Relaxed structures: PdSe2

Hydrostatic pressure was applied to PdSe2. The atoms and the lattice relaxed at each pressure.

PdSe2 (P21/c), relaxed in PBEsol (VASP) (doubtful: the cell's symmetry or starting geometry may have kept it from a lower structure):
{"group": "P2_1/c", "cell": {"a": 4.086, "b": 5.788, "c": 5.916, "beta": 117.55}, "sites": [["Pd", "2a", 0, 0, 0], ["Se", "4e", 0.2052, 0.1126, 0.6849]]}

PdSe2 (P21/c), relaxed in WC (GPAW) (doubtful: the cell's symmetry or starting geometry may have kept it from a lower structure):
{"group": "P2_1/c", "cell": {"a": 4.064, "b": 5.81, "c": 5.936, "beta": 117.89}, "sites": [["Pd", "2a", 0, 0, 0], ["Se", "4e", 0.2077, 0.1125, 0.6855]]}

PdSe2 (P21/c), relaxed in vdW-DF3-opt2 (Quantum ESPRESSO):
{"group": "P2_1/c", "cell": {"a": 4.138, "b": 5.783, "c": 5.926, "beta": 113.65}, "sites": [["Pd", "2a", 0, 0, 0], ["Se", "4e", 0.2016, 0.1105, 0.6747]]}

PdSe2 (P21/c), at 1 GPa, relaxed in PBEsol (VASP) (doubtful: the cell's symmetry or starting geometry may have kept it from a lower structure):
{"group": "P2_1/c", "cell": {"a": 4.003, "b": 5.791, "c": 5.911, "beta": 117.94}, "sites": [["Pd", "2a", 0, 0, 0], ["Se", "4e", 0.2126, 0.1124, 0.6863]]}

PdSe2 (P21/c), at 1 GPa, relaxed in vdW-DF3-opt2 (Quantum ESPRESSO):
{"group": "P2_1/c", "cell": {"a": 4.035, "b": 5.822, "c": 5.942, "beta": 116.23}, "sites": [["Pd", "2a", 0, 0, 0], ["Se", "4e", 0.2112, 0.1113, 0.6814]]}

PdSe2 (P21/c), at 2 GPa, relaxed in PBEsol (VASP):
{"group": "P2_1/c", "cell": {"a": 3.909, "b": 5.981, "c": 6.091, "beta": 123.73}, "sites": [["Pd", "2a", 0, 0, 0], ["Se", "4e", 0.2105, 0.115, 0.6953]]}

PdSe2 (P21/c), at 2 GPa, relaxed in vdW-DF3-opt2 (Quantum ESPRESSO):
{"group": "P2_1/c", "cell": {"a": 3.93, "b": 6.041, "c": 6.126, "beta": 123.01}, "sites": [["Pd", "2a", 0, 0, 0], ["Se", "4e", 0.2101, 0.1148, 0.6929]]}

PdSe2 (P21/c), at 3 GPa, relaxed in PBEsol (VASP):
{"group": "P2_1/c", "cell": {"a": 3.889, "b": 5.961, "c": 6.062, "beta": 123.44}, "sites": [["Pd", "2a", 0, 0, 0], ["Se", "4e", 0.2131, 0.1151, 0.6952]]}

PdSe2 (P21/c), at 3 GPa, relaxed in WC (GPAW):
{"group": "P2_1/c", "cell": {"a": 3.891, "b": 5.975, "c": 6.072, "beta": 123.4}, "sites": [["Pd", "2a", 0, 0, 0], ["Se", "4e", 0.2131, 0.115, 0.695]]}

PdSe2 (P21/c), at 3 GPa, relaxed in vdW-DF3-opt2 (Quantum ESPRESSO):
{"group": "P2_1/c", "cell": {"a": 3.909, "b": 6.017, "c": 6.097, "beta": 122.74}, "sites": [["Pd", "2a", 0, 0, 0], ["Se", "4e", 0.2127, 0.1149, 0.6929]]}
